Monoclinic YLu3C2F4 from first principles

YLu3C2F4 was derived from Sc2CF2 (C2/m) by replacing 75% of the Sc by Lu in an ordered pattern, then replacing Sc by Y. Relaxed with PBEsol (VASP) in place of PBEsol (our DFT code), this cell has proportions that differ by 3%, so its geometry is uncertain.

How was it computed?
We optimised the atoms and lattice with plane-wave r2SCAN in our DFT code, keeping the symmetry. We then ran the hybrid HSE06 (our DFT code) on the result.

Computing times, on virtual CPUs of a shared AMD EPYC server
Method | k-points | One run
r2SCAN (our DFT code) | 7×4×7 | 2.2 min on 1 CPU
r2SCAN+D3(BJ) (our DFT code) | 7×4×7 | 90 s on 1 CPU
HSE06 (our DFT code) | 4×3×4 | 88 s on 2 CPUs
LC-ωPBE (our DFT code) | 4×3×4 | 2 min on 2 CPUs
One run is the wall time to compute the 10-atom cell from scratch, at fixed geometry with those k-points, plus any analysis of its bands, orbitals and charges, which differs between methods.

The formation energy's elemental references include diamond-cubic C.

Where are the atoms?
The crystal is monoclinic (Cm). Its primitive cell in extended XYZ format, in Å:
10
Lattice="-1.7426 3.0182 0 5.226 3.0172 0.0007 -0.0043 -2.0147 -7.3799" pbc="T T T"
C 0.006 0.004 -0.013
C 1.736 3.014 -0.022
F 0.053 0.031 -4.892
F 1.676 2.98 -4.86
F 3.48 4.021 -2.497
F 1.746 1.008 -2.484
Lu 3.486 2.012 -1.317
Lu 0 2.012 -1.34
Lu -0.005 2.009 -6.093
Y 3.481 2.01 -5.998

What does the calculation predict?
Method | Band gap (eV) | Formation energy (eV/atom) | Volume per atom (Å³) | Mean static permittivity
r2SCAN | 1.31 | −2.654 | 15.52 | 23.6
HSE06 | 1.86 | n/a | n/a | n/a

In r2SCAN the gap is nearly direct; the valence edge is mainly C p and Lu d; the conduction edge is mainly Lu d and Y d. In VASP, PBEsol gives a volume per atom of 15.80 Å³ (while in our DFT code it gives 16.29 Å³). LC-ωPBE typically makes a semiconductor's gap 4.5 eV too wide. The hybrid LC-ωPBE in our DFT code disagrees on the band gap, giving 6.51 eV. Local-orbital optB88-vdW in the program CP2K has no result, as it failed a test of convergence. TASK in the program GPAW has no result, as it didn't converge within the allowed steps.

What is known of its stability?
At 0 K, r2SCAN finds no imaginary vibration at the zone centre.